Relaxed structures: VGe3

In VGe3, one Ge atom in 24 was replaced by Al or Si. All runs used one cell of 32 atoms, in which the atoms and the lattice relaxed.

Al substituting for Ge in VGe3 (Pm-3n), 1 in 24, spin-polarized, relaxed in PBE (GPAW):
{"group": "I-4m2", "cell": {"a": 10.174, "c": 10.173}, "sites": [["Al", "2d", 0, 0.5, 0.75], ["Ge", "2a", 0, 0, 0], ["Ge", "2b", 0, 0, 0.5], ["Ge", "2c", 0, 0.5, 0.25], ["Ge", "4e", 0, 0, 0.2501], ["Ge", "4f", 0, 0.5, 0.5034], ["Ge", "16j", 0.1244, 0.255, 0.6257], ["Ge", "16j", 0.1252, 0.2508, 0.1254], ["V", "8i", 0, 0.2458, 0.8778], ["V", "8i", 0, 0.2494, 0.3747]]}

Si substituting for Ge in VGe3 (Pm-3n), 1 in 24, spin-polarized, relaxed in PBE (GPAW):
{"group": "I-4m2", "cell": {"a": 10.176, "c": 10.137}, "sites": [["Ge", "2a", 0, 0, 0], ["Ge", "2b", 0, 0, 0.5], ["Ge", "2c", 0, 0.5, 0.25], ["Ge", "4e", 0, 0, 0.2498], ["Ge", "4f", 0, 0.5, 0.5041], ["Ge", "16j", 0.1246, 0.2508, 0.6255], ["Ge", "16j", 0.1252, 0.2493, 0.1246], ["Si", "2d", 0, 0.5, 0.75], ["V", "8i", 0, 0.2506, 0.3753], ["V", "8i", 0, 0.256, 0.873]]}
